Trigonal Mo3Ir2Cu3 from first principles

The starting structure is that of Mo3Ir (Pm-3n), with 1/2 of the Mo replaced by Cu in one ordered arrangement.

How was it computed?
r2SCAN: meta-GGA DFT (our DFT code), gave the structure
HSE06: hybrid DFT (our DFT code), relaxed for itself
MACE-MPA-0: machine-learned potential, relaxed for itself

Computing times, on virtual CPUs of a shared AMD EPYC server
Method | k-points | One run
r2SCAN (our DFT code) | 8×8×8 | 80 s on 1 CPU
r2SCAN (VASP) | 8×8×8 | not given
r2SCAN-L (VASP) | 8×8×8 | not given
r2SCAN+rVV10 (our DFT code) | 8×8×8 | 65 s on 1 CPU
HSE06 (our DFT code) | 7×7×7 | 50 s on 8 CPUs
MACE-MPA-0 | n/a | under 1 s on 1 CPU
PBEsol+DMFT (w2dynamics) | 8×8×8 | not given
One run is the wall time to compute the 8-atom cell from scratch, at fixed geometry with those k-points, plus any analysis of its bands, orbitals and charges, which differs between methods. DMFT's k-points and times are for primitive cells, which can have fewer atoms, and one run covers its bands and all the iterations of its loop.

HSE06 tends to make a metal's bands too wide and its moments too large, so a GGA is often nearer to measurement. The density of states is a broadened average over interpolated bands, and can be 20% or more from the value at the Fermi level itself.

Where are the atoms?
The crystal is trigonal (R32). Its primitive cell in JSON:
{"lattice_angstrom": [[3.5603, 2.0555, 2.5496], [-3.5603, 2.0555, 2.5496], [0.0, -4.1111, 2.5496]], "species": ["Cu", "Cu", "Cu", "Mo", "Mo", "Mo", "Ir", "Ir"], "fractional": [[0.0, 0.2805, 0.7195], [0.7195, 0.0, 0.2805], [0.2805, 0.7195, 0.0], [0.5, 0.2165, 0.7835], [0.7835, 0.5, 0.2165], [0.2165, 0.7835, 0.5], [0.2467, 0.2467, 0.2467], [0.7533, 0.7533, 0.7533]]}

What is known of its stability?
At 0 K, MACE-MPA-0 finds no imaginary vibration in a supercell of 64 atoms. In r2SCAN it is unstable against its elements.

What does the calculation predict?
Property | r2SCAN | HSE06 | MACE-MPA-0
Formation energy (eV/atom) | 0.128 | 0.194 | 0.123
Volume per atom (Å³) | 13.99 | 13.91 | 14.27
Bulk modulus (GPa) | n/a | n/a | 238
Density of states at E_F (states/eV per atom) | 0.68 | 0.54 | n/a

It has no band gap in r2SCAN. It has none in HSE06 either. Dynamical mean-field theory (PBEsol+DMFT in w2dynamics; U = 3.2 eV and J = 0.53 eV on Mo d) describes the paramagnet at 600 K. Such results depend on U and J. The paramagnet is a Fermi liquid. It has a mass enhancement of 1.1 and no large unscreened d moment.